Magnetic moments of KCrAsO4 (Pna21)

The starting structure is that of RbCuPO4 (Pna21), with Cu replaced by Cr, P replaced by As, and Rb replaced by K.

VASP relaxed the atoms and the lattice in PBE+U, with PBE PAW potentials (O, K_sv, Cr_pv, As), a 520 eV cutoff, Gaussian smearing of 0.05 eV, U = 3.7 eV on Cr d and 3×3×4 k-points along the computed cell's own vectors. r2SCAN was run once at that geometry, with no U, from the same starting spins. Its potential for Cr has the 3p shell in the core. The spins are collinear and spin–orbit coupling is left out, so no moment has an orbital part. An atom's moment is the part within a sphere round it, so the atoms' moments needn't add up to the cell's. In a test, such moments on V to Ni lay typically 0.2 to 0.4 μB from measured ordered moments. In a test, a search of spin orders like the one below ended with antiparallel spins for three in four known antiferromagnets, and with parallel ones for seven in eight ferromagnets.

Computing times, on virtual CPUs of a shared Intel Xeon server
Method | k-points | Work | Runs | Total CPU time
PBE+U (VASP) | 3×3×4 | 1 cell of 28 atoms, relaxed | 6 | 3.8 h
r2SCAN (VASP) | 3×3×4 | 1 cell of 28 atoms, fixed geometry | 1 | 79 min
A total includes any relaxation, mostly from another method's geometry, and further runs for band edges, spin states, other properties or references, whose cells and meshes can differ.

The atoms moved far, or the cell changed much in shape, as it relaxed. So its bonds may not be those of the starting structure. The PBE+U formation energy is against the pure elements, each relaxed by the same method but with no U on Cr. It includes the fitted corrections of Wang et al. (2021) that the Materials Project uses: −0.687 eV for each O and −1.999 eV for each Cr. In a test on known compounds, such values lay typically 0.05 eV per atom from measured enthalpies, and over 0.18 in one case of ten. It doesn't show whether the crystal is stable against other compounds.

Net spin moment of the 28-atom cell: PBE+U gives 0.00 μB, r2SCAN gives 0.00 μB
Formation energy: PBE+U gives −1.971 eV/atom
Volume: PBE+U gives 16.37 Å³ per atom

In PBE+U the state given has antiparallel spins that cancel, and a gap at the computed k-points. Its spins started with sizes of 4 μB on Cr. The crystal was first relaxed from a start with parallel spins, and two other patterns of signs were then tried at that geometry. The lower lay 7 meV per atom of Cr below the first state, so it was relaxed in its turn and is the one given. The first had parallel spins, with a net moment of 16.00 μB for this cell. So small a difference leaves the true order open. The relaxation kept the symmetry of the atoms and their starting spins. Any distortions of under 0.02 Å were then averaged out.

The crystal is orthorhombic (Pna21). Its 28-atom cell in POSCAR format:
KCrAsO4
1.0
8.8037 0 0
0 9.4473 0
0 0 5.5125
O K Cr As
16 4 4 4
Direct
0.7425 0.5729 0.2294
0.2425 0.9271 0.2294
0.5554 0.9556 0.381
0.2348 0.2224 0.1631
0.0554 0.5444 0.381
0.159 0.025 0.7681
0.7575 0.0729 0.7294
0.2575 0.4271 0.7294
0.7652 0.7776 0.6631
0.659 0.475 0.7681
0.341 0.525 0.2681
0.7348 0.2776 0.1631
0.841 0.975 0.2681
0.4446 0.0444 0.881
0.2652 0.7224 0.6631
0.9446 0.4556 0.881
0.4981 0.2943 0.507
0.0019 0.7943 0.007
0.5019 0.7057 0.007
0.9981 0.2057 0.507
0.8455 0.5444 0.5585
0.1545 0.4556 0.0585
0.3455 0.9556 0.5585
0.6545 0.0444 0.0585
0.2363 0.5639 0.5251
0.7637 0.4361 0.0251
0.2637 0.0639 0.0251
0.7363 0.9361 0.5251

Spin moments in μB, in the same order of atoms:
PBE+U: −0.01 −0.01 0.00 0.00 0.00 −0.01 0.01 0.01 0.00 −0.01 0.01 0.00 0.01 0.00 0.00 0.00 0.00 0.00 0.00 0.00 3.72 −3.72 3.72 −3.72 0.00 0.00 0.00 0.00
r2SCAN: −0.01 −0.01 0.01 −0.01 0.01 −0.01 0.01 0.01 0.01 −0.01 0.01 −0.01 0.01 −0.01 0.01 −0.01 0.00 0.00 0.00 0.00 3.68 −3.68 3.68 −3.68 0.00 0.00 0.00 0.00